Relaxed structures: Sr2Ta2O7

A uniaxial stress strained Sr2Ta2O7 along [010]. Positive strain is tensile. The atoms and the rest of the lattice relaxed, so that the only stress is the imposed one.

Sr2Ta2O7 (Cmc21), -1.5% uniaxial strain along [010], relaxed in r2SCAN (VASP):
{"group": "Cmc2_1", "cell": {"a": 3.975, "b": 26.948, "c": 5.72}, "sites": [["O", "4a", 0, 0.0475, 0.4923], ["O", "4a", 0, 0.1502, 0.998], ["O", "4a", 0, 0.2888, 0.2887], ["O", "4a", 0, 0.2967, 0.766], ["O", "4a", 0, 0.3949, 0.2313], ["O", "4a", 0, 0.4048, 0.7177], ["O", "4a", 0, 0.4956, 0.2616], ["Sr", "4a", 0, 0.0536, 0.9938], ["Sr", "4a", 0, 0.2111, 0.5312], ["Ta", "4a", 0, 0.3393, 0.5122], ["Ta", "4a", 0, 0.4444, 0.999]]}

Sr2Ta2O7 (Cmc21), -1.5% uniaxial strain along [010], relaxed in PBEsol (VASP):
{"group": "Cmc2_1", "cell": {"a": 3.964, "b": 26.875, "c": 5.694}, "sites": [["O", "4a", 0, 0.0472, 0.4956], ["O", "4a", 0, 0.15, 0.9992], ["O", "4a", 0, 0.2892, 0.2827], ["O", "4a", 0, 0.2958, 0.7628], ["O", "4a", 0, 0.3954, 0.2358], ["O", "4a", 0, 0.4045, 0.7198], ["O", "4a", 0, 0.4956, 0.2663], ["Sr", "4a", 0, 0.0539, 0.9939], ["Sr", "4a", 0, 0.2124, 0.5261], ["Ta", "4a", 0, 0.3395, 0.5097], ["Ta", "4a", 0, 0.4448, 0.9998]]}

Sr2Ta2O7 (Cmc21), -0.75% uniaxial strain along [010], relaxed in r2SCAN (VASP):
{"group": "Cmc2_1", "cell": {"a": 3.97, "b": 27.154, "c": 5.717}, "sites": [["O", "4a", 0, 0.0472, 0.4975], ["O", "4a", 0, 0.1498, 0.0007], ["O", "4a", 0, 0.2909, 0.2785], ["O", "4a", 0, 0.2954, 0.7555], ["O", "4a", 0, 0.3974, 0.244], ["O", "4a", 0, 0.4033, 0.7289], ["O", "4a", 0, 0.4972, 0.2601], ["Sr", "4a", 0, 0.0536, 0.9979], ["Sr", "4a", 0, 0.2125, 0.519], ["Ta", "4a", 0, 0.3398, 0.5083], ["Ta", "4a", 0, 0.4448, 0.0012]]}

Sr2Ta2O7 (Cmc21), -0.75% uniaxial strain along [010], relaxed in PBEsol (VASP):
{"group": "Cmc2_1", "cell": {"a": 3.958, "b": 27.08, "c": 5.692}, "sites": [["O", "4a", 0, 0.047, 0.4993], ["O", "4a", 0, 0.1496, 0.0014], ["O", "4a", 0, 0.291, 0.2752], ["O", "4a", 0, 0.2949, 0.7548], ["O", "4a", 0, 0.3975, 0.2459], ["O", "4a", 0, 0.4033, 0.7288], ["O", "4a", 0, 0.497, 0.2639], ["Sr", "4a", 0, 0.0538, 0.9971], ["Sr", "4a", 0, 0.2136, 0.5168], ["Ta", "4a", 0, 0.34, 0.5071], ["Ta", "4a", 0, 0.4451, 0.0013]]}

Sr2Ta2O7 (Cmc21), +0.75% uniaxial strain along [010], relaxed in r2SCAN (VASP):
{"group": "Cmc2_1", "cell": {"a": 3.96, "b": 27.564, "c": 5.704}, "sites": [["O", "4a", 0, 0.0468, 0.5022], ["O", "4a", 0, 0.1489, 0.0031], ["O", "4a", 0, 0.2938, 0.2688], ["O", "4a", 0, 0.2948, 0.7448], ["O", "4a", 0, 0.4005, 0.2579], ["O", "4a", 0, 0.4019, 0.7415], ["O", "4a", 0, 0.4993, 0.2555], ["Sr", "4a", 0, 0.0532, 0.0023], ["Sr", "4a", 0, 0.2144, 0.5072], ["Ta", "4a", 0, 0.3409, 0.5048], ["Ta", "4a", 0, 0.4453, 0.0032]]}

Sr2Ta2O7 (Cmc21), +0.75% uniaxial strain along [010], relaxed in PBEsol (VASP):
{"group": "Cmc2_1", "cell": {"a": 3.948, "b": 27.489, "c": 5.678}, "sites": [["O", "4a", 0, 0.0465, 0.502], ["O", "4a", 0, 0.1487, 0.003], ["O", "4a", 0, 0.2933, 0.2686], ["O", "4a", 0, 0.2948, 0.7472], ["O", "4a", 0, 0.4001, 0.2569], ["O", "4a", 0, 0.4022, 0.7386], ["O", "4a", 0, 0.4988, 0.2582], ["Sr", "4a", 0, 0.0535, 0.0011], ["Sr", "4a", 0, 0.2153, 0.5082], ["Ta", "4a", 0, 0.3411, 0.5049], ["Ta", "4a", 0, 0.4455, 0.0029]]}

Sr2Ta2O7 (Cmc21), +1.5% uniaxial strain along [010], relaxed in r2SCAN (VASP):
{"group": "Cmc2_1", "cell": {"a": 3.956, "b": 27.769, "c": 5.696}, "sites": [["O", "4a", 0, 0.0466, 0.5024], ["O", "4a", 0, 0.1484, 0.0032], ["O", "4a", 0, 0.2944, 0.2685], ["O", "4a", 0, 0.2953, 0.7441], ["O", "4a", 0, 0.4011, 0.2591], ["O", "4a", 0, 0.4021, 0.7424], ["O", "4a", 0, 0.4995, 0.2548], ["Sr", "4a", 0, 0.053, 0.0026], ["Sr", "4a", 0, 0.215, 0.5065], ["Ta", "4a", 0, 0.3414, 0.5047], ["Ta", "4a", 0, 0.4455, 0.0033]]}

Sr2Ta2O7 (Cmc21), +1.5% uniaxial strain along [010], relaxed in PBEsol (VASP):
{"group": "Cmc2_1", "cell": {"a": 3.944, "b": 27.694, "c": 5.669}, "sites": [["O", "4a", 0, 0.0464, 0.5023], ["O", "4a", 0, 0.1482, 0.0032], ["O", "4a", 0, 0.2941, 0.2676], ["O", "4a", 0, 0.2951, 0.7459], ["O", "4a", 0, 0.4008, 0.259], ["O", "4a", 0, 0.4022, 0.7403], ["O", "4a", 0, 0.4992, 0.2564], ["Sr", "4a", 0, 0.0533, 0.002], ["Sr", "4a", 0, 0.216, 0.507], ["Ta", "4a", 0, 0.3416, 0.5046], ["Ta", "4a", 0, 0.4457, 0.0032]]}

Sr2Ta2O7 (Cmc21), +1.5% uniaxial strain along [010], other dimensions held, relaxed in r2SCAN (VASP):
{"group": "Cmc2_1", "cell": {"a": 3.965, "b": 27.769, "c": 5.711}, "sites": [["O", "4a", 0, 0.0466, 0.503], ["O", "4a", 0, 0.1484, 0.0033], ["O", "4a", 0, 0.2946, 0.2681], ["O", "4a", 0, 0.2952, 0.743], ["O", "4a", 0, 0.4012, 0.2596], ["O", "4a", 0, 0.402, 0.7434], ["O", "4a", 0, 0.4996, 0.2551], ["Sr", "4a", 0, 0.053, 0.0028], ["Sr", "4a", 0, 0.215, 0.5056], ["Ta", "4a", 0, 0.3415, 0.5043], ["Ta", "4a", 0, 0.4455, 0.0034]]}

Sr2Ta2O7 (Cmc21), +1.5% uniaxial strain along [010], other dimensions held, relaxed in PBEsol (VASP):
{"group": "Cmc2_1", "cell": {"a": 3.953, "b": 27.694, "c": 5.686}, "sites": [["O", "4a", 0, 0.0464, 0.5039], ["O", "4a", 0, 0.1483, 0.0038], ["O", "4a", 0, 0.2947, 0.2651], ["O", "4a", 0, 0.2947, 0.7426], ["O", "4a", 0, 0.4015, 0.2627], ["O", "4a", 0, 0.4016, 0.7444], ["O", "4a", 0, 0.4999, 0.2542], ["Sr", "4a", 0, 0.0533, 0.0036], ["Sr", "4a", 0, 0.216, 0.5038], ["Ta", "4a", 0, 0.3416, 0.5038], ["Ta", "4a", 0, 0.4457, 0.0038]]}
